Relaxed structures: Ba

One point defect at a time was put into pure Ba: Ba vacancy; C interstitial. The perfect cell has 32 atoms. Its lattice was held, and the atoms relaxed.

A neutral Ba vacancy in Ba (Im-3m), 32-atom cell, relaxed in PBEsol (Quantum ESPRESSO):
{"group": "Fm-3m", "cell": {"a": 19.511}, "sites": [["Ba", "4b", 0, 0, 0.5], ["Ba", "8c", 0.25, 0.25, 0.25], ["Ba", "24d", 0, 0.25, 0.25], ["Ba", "24e", 0, 0, 0.2586], ["Ba", "32f", 0.1202, 0.1202, 0.1202], ["Ba", "32f", 0.1265, 0.1265, 0.3735]]}

A neutral C interstitial in Ba (Im-3m), 32-atom cell, relaxed in PBEsol (Quantum ESPRESSO):
{"group": "I4/mmm", "cell": {"a": 13.797, "c": 19.511}, "sites": [["Ba", "4e", 0, 0, 0.1263], ["Ba", "4e", 0, 0, 0.3662], ["Ba", "8g", 0, 0.5, 0.1196], ["Ba", "8i", 0, 0.2442, 0], ["Ba", "8j", 0, 0.2134, 0.5], ["Ba", "16m", 0.2471, 0.2471, 0.1264], ["Ba", "16n", 0, 0.2541, 0.25], ["C", "2b", 0, 0, 0.5]]}
